Relaxed structures: HFeO2

One point defect at a time was put into HFeO2: O vacancy (site 3 of 4); O vacancy (site 4 of 4); O interstitial. The perfect cell has 32 atoms. Its lattice was held, and the atoms relaxed.

A neutral O vacancy (site 3 of 4) in HFeO2 (P1), 32-atom cell, spin-polarized, relaxed in r2SCAN+rVV10:
31
Lattice="-6.1596 -0.0005 -0.0353 0.0441 -0.0014 7.6306 1.5184 6.1955 -3.8075" pbc="T T T"
O -4.634 3.645 -1.993
O -1.539 3.66 -1.97
H -3.078 6.019 -0.805
H -0.004 5.983 -0.797
O 0.008 2.637 -0.051
O -3.083 2.655 -0.067
Fe -4.617 4.067 -0.085
Fe -1.544 4.07 -0.061
O -3.08 5.354 -0.058
O -0.001 5.344 -0.036
H -1.531 0.378 0.941
H -4.606 0.253 1.086
O -4.607 0.929 1.821
O -1.528 0.909 1.758
Fe -3.075 2.226 1.847
Fe 0.02 2.215 1.838
O -4.617 3.649 1.84
O -1.518 3.639 1.857
H -3.061 5.938 3.012
O -3.047 2.557 3.746
O 0.02 2.595 3.762
Fe -4.64 4.02 3.757
Fe -1.487 4.02 3.767
H 0.019 5.056 3.778
O -3.061 5.283 3.763
H -4.591 0.262 4.917
H -1.513 0.223 5.069
O -4.592 0.92 5.672
O -1.514 0.952 5.742
Fe -3.043 2.179 5.659
Fe 0.015 2.168 5.7

A neutral O vacancy (site 3 of 4) in HFeO2 (P1), 32-atom cell, spin-polarized, relaxed in rVV10:
31
Lattice="-6.3149 -0.0004 -0.0418 0.0539 -0.0011 7.5142 1.5522 6.3342 -3.7475" pbc="T T T"
O -4.748 3.757 -1.97
O -1.578 3.776 -1.939
H -3.158 6.141 -0.813
H 0.003 6.09 -0.811
O -3.165 2.713 -0.065
Fe -4.727 4.201 -0.084
Fe -1.584 4.216 -0.058
O 0.012 2.686 -0.046
O -3.159 5.478 -0.048
O 0.004 5.468 -0.021
H -1.559 0.452 0.844
H -4.723 0.284 1.041
O -1.556 0.93 1.705
O -4.722 0.959 1.788
Fe -3.144 2.233 1.823
Fe 0.024 2.232 1.808
O -4.734 3.745 1.824
O -1.556 3.738 1.838
H -3.141 6.004 2.94
O -3.1 2.532 3.694
O 0.021 2.665 3.718
Fe -4.787 4.157 3.701
Fe -1.505 4.151 3.714
H 0.017 5.137 3.711
O -3.14 5.356 3.71
H -4.708 0.295 4.828
H -1.542 0.249 4.998
O -4.71 0.948 5.603
Fe -3.116 2.176 5.57
Fe 0.016 2.171 5.63
O -1.545 0.974 5.698

A neutral O vacancy (site 4 of 4) in HFeO2 (P1), 32-atom cell, spin-polarized, relaxed in r2SCAN+rVV10:
31
Lattice="-6.1596 -0.0005 -0.0353 0.0441 -0.0014 7.6306 1.5184 6.1955 -3.8075" pbc="T T T"
O -4.637 3.635 -1.984
O -1.547 3.6 -1.97
H -3.086 5.931 -0.799
H -0.004 5.971 -0.64
O -3.07 2.546 -0.076
O -0.008 2.536 -0.055
Fe -4.638 4.015 -0.072
Fe -1.537 4.024 -0.032
O -0.007 5.241 0.031
O -3.086 5.273 -0.044
H -4.612 0.175 1.093
H -1.526 0.21 1.104
O -4.61 0.84 1.84
Fe -3.072 2.126 1.829
O -4.603 3.541 1.831
O -1.536 3.557 1.849
O -1.529 0.851 1.864
Fe 0.013 2.124 1.855
H 0.037 5.819 2.862
H -3.062 5.939 3.001
Fe -4.587 3.965 3.746
Fe -1.522 3.98 3.736
O -3.056 5.264 3.736
O 0.028 5.286 3.678
O -3.049 2.545 3.758
O 0.012 2.554 3.772
H -4.591 0.254 4.91
O -4.589 0.91 5.661
H -1.506 1.136 5.674
Fe -3.014 2.171 5.669
Fe -0.005 2.174 5.687

A neutral O vacancy (site 4 of 4) in HFeO2 (P1), 32-atom cell, spin-polarized, relaxed in rVV10:
31
Lattice="-6.3149 -0.0004 -0.0418 0.0539 -0.0011 7.5142 1.5522 6.3342 -3.7475" pbc="T T T"
O -1.588 3.668 -1.931
O -4.773 3.8 -1.947
H -3.159 6.035 -0.802
H -0.015 6.085 -0.621
O -3.149 2.571 -0.08
Fe -4.762 4.161 -0.075
O -0.015 2.561 -0.049
Fe -1.578 4.158 -0.016
O -3.162 5.383 -0.026
O -0.017 5.36 0.078
H -4.718 0.193 1.051
H -1.564 0.242 1.061
O -4.718 0.855 1.817
O -1.569 0.867 1.849
Fe -3.151 2.133 1.802
Fe 0.021 2.114 1.833
O -4.718 3.621 1.799
O -1.584 3.648 1.826
H 0.049 5.884 2.741
H -3.124 6.046 2.925
O 0.039 5.403 3.601
O -3.135 2.588 3.714
O 0.011 2.594 3.725
Fe -4.691 4.094 3.694
Fe -1.546 4.105 3.673
O -3.115 5.374 3.674
H -4.701 0.331 4.806
O -4.699 0.977 5.577
H -1.537 1.192 5.574
Fe -3.053 2.17 5.584
Fe -0.022 2.185 5.609

A neutral O interstitial in HFeO2 (P1), 32-atom cell, spin-polarized, relaxed in r2SCAN+rVV10:
33
Lattice="-6.1596 -0.0005 -0.0353 0.0441 -0.0014 7.6306 1.5184 6.1955 -3.8075" pbc="T T T"
H -3.583 6.091 -3.016
O -4.589 3.615 -1.96
O -1.513 3.63 -1.933
H 0.069 5.985 -0.745
H -2.763 5.866 -0.636
O -3.027 2.568 -0.053
Fe -4.569 4.015 -0.077
O 0.023 2.607 -0.047
Fe -1.476 4.013 -0.029
O 0.061 5.308 -0.006
O -3.025 5.233 0.117
H -1.527 0.258 1.185
O -5.234 0.494 1.654
O -4.587 3.443 1.838
O -1.49 0.93 1.914
Fe -2.995 2.225 1.865
Fe -0.023 2.24 1.888
O -1.473 3.635 1.891
O -3.862 0.506 2.064
H -3.062 5.969 2.892
H 0.071 5.957 3.069
O -3.107 5.271 3.616
O -2.998 2.637 3.802
O 0.047 2.574 3.803
Fe -4.599 3.928 3.767
Fe -1.505 4.07 3.824
O 0.069 5.286 3.807
H -4.563 0.221 4.93
H -1.463 0.215 4.951
O -4.554 0.915 5.659
O -1.468 0.881 5.702
Fe -2.997 2.162 5.69
Fe 0.052 2.163 5.706

A neutral O interstitial in HFeO2 (P1), 32-atom cell, spin-polarized, relaxed in rVV10:
33
Lattice="-6.3149 -0.0004 -0.0418 0.0539 -0.0011 7.5142 1.5522 6.3342 -3.7475" pbc="T T T"
H -3.685 6.234 -2.967
O -4.707 3.715 -1.926
O -1.557 3.741 -1.898
H 0.084 6.099 -0.749
H -2.834 5.949 -0.644
Fe -4.672 4.143 -0.082
O -3.1 2.6 -0.049
O -0.001 2.664 -0.047
Fe -1.488 4.132 -0.027
O 0.083 5.425 0.005
O -3.08 5.314 0.119
H -1.564 0.304 1.14
O -5.359 0.535 1.634
Fe -3.069 2.259 1.837
O -4.704 3.485 1.801
O -1.526 0.975 1.887
Fe -0.023 2.279 1.858
O -1.502 3.728 1.871
O -3.952 0.544 2.037
H -3.162 6.076 2.825
H 0.072 6.059 3.006
O -3.216 5.376 3.557
O 0.066 2.612 3.747
O -3.068 2.704 3.75
Fe -4.728 4.03 3.718
Fe -1.559 4.223 3.774
O 0.064 5.393 3.762
H -4.658 0.264 4.825
H -1.49 0.233 4.854
O -4.657 0.949 5.568
O -1.498 0.903 5.618
Fe -3.054 2.163 5.607
Fe 0.055 2.155 5.616
